Relaxed structures: ZrNbO4

A uniaxial stress strained ZrNbO4 along [0001]. Positive strain is tensile. Indices refer to the conventional cell of the ordered crystal (R-3m). On the cubic axes of the simpler crystal in which Nb and Zr aren't told apart, [0001] is of the type <111>. The atoms and the rest of the lattice relaxed, so that the only stress is the imposed one.

ZrNbO4 (R-3m), unstable to distortion according to a learned potential, relaxed in r2SCAN (VASP):
{"group": "R-3m", "cell": {"a": 3.565, "c": 17.394}, "sites": [["Nb", "3b", 0, 0, 0.5], ["O", "6c", 0, 0, 0.1278], ["O", "6c", 0, 0, 0.3766], ["Zr", "3a", 0, 0, 0]]}

ZrNbO4 (R-3m), -1% uniaxial strain along [0001], relaxed in r2SCAN (VASP):
{"group": "R-3m", "cell": {"a": 3.58, "c": 17.219}, "sites": [["Nb", "3b", 0, 0, 0.5], ["O", "6c", 0, 0, 0.1284], ["O", "6c", 0, 0, 0.3762], ["Zr", "3a", 0, 0, 0]]}

ZrNbO4 (R-3m), -1% uniaxial strain along [0001], relaxed in PBEsol (VASP):
{"group": "R-3m", "cell": {"a": 3.569, "c": 17.053}, "sites": [["Nb", "3b", 0, 0, 0.5], ["O", "6c", 0, 0, 0.1291], ["O", "6c", 0, 0, 0.3762], ["Zr", "3a", 0, 0, 0]]}

ZrNbO4 (R-3m), +1% uniaxial strain along [0001], relaxed in r2SCAN (VASP):
{"group": "R-3m", "cell": {"a": 3.551, "c": 17.567}, "sites": [["Nb", "3b", 0, 0, 0.5], ["O", "6c", 0, 0, 0.1272], ["O", "6c", 0, 0, 0.3769], ["Zr", "3a", 0, 0, 0]]}

ZrNbO4 (R-3m), +1% uniaxial strain along [0001], relaxed in PBEsol (VASP):
{"group": "R-3m", "cell": {"a": 3.539, "c": 17.398}, "sites": [["Nb", "3b", 0, 0, 0.5], ["O", "6c", 0, 0, 0.1278], ["O", "6c", 0, 0, 0.377], ["Zr", "3a", 0, 0, 0]]}

ZrNbO4 (R-3m), +2% uniaxial strain along [0001], relaxed in r2SCAN (VASP):
{"group": "R-3m", "cell": {"a": 3.537, "c": 17.741}, "sites": [["Nb", "3b", 0, 0, 0.5], ["O", "6c", 0, 0, 0.1267], ["O", "6c", 0, 0, 0.3772], ["Zr", "3a", 0, 0, 0]]}

ZrNbO4 (R-3m), +2% uniaxial strain along [0001], relaxed in PBEsol (VASP):
{"group": "R-3m", "cell": {"a": 3.525, "c": 17.57}, "sites": [["Nb", "3b", 0, 0, 0.5], ["O", "6c", 0, 0, 0.1272], ["O", "6c", 0, 0, 0.3774], ["Zr", "3a", 0, 0, 0]]}

ZrNbO4 (R-3m), +2% uniaxial strain along [0001], other dimensions held, relaxed in r2SCAN (VASP):
{"group": "R-3m", "cell": {"a": 3.565, "c": 17.741}, "sites": [["Nb", "3b", 0, 0, 0.5], ["O", "6c", 0, 0, 0.127], ["O", "6c", 0, 0, 0.377], ["Zr", "3a", 0, 0, 0]]}

ZrNbO4 (R-3m), +2% uniaxial strain along [0001], other dimensions held, relaxed in PBEsol (VASP):
{"group": "R-3m", "cell": {"a": 3.554, "c": 17.57}, "sites": [["Nb", "3b", 0, 0, 0.5], ["O", "6c", 0, 0, 0.1276], ["O", "6c", 0, 0, 0.3772], ["Zr", "3a", 0, 0, 0]]}
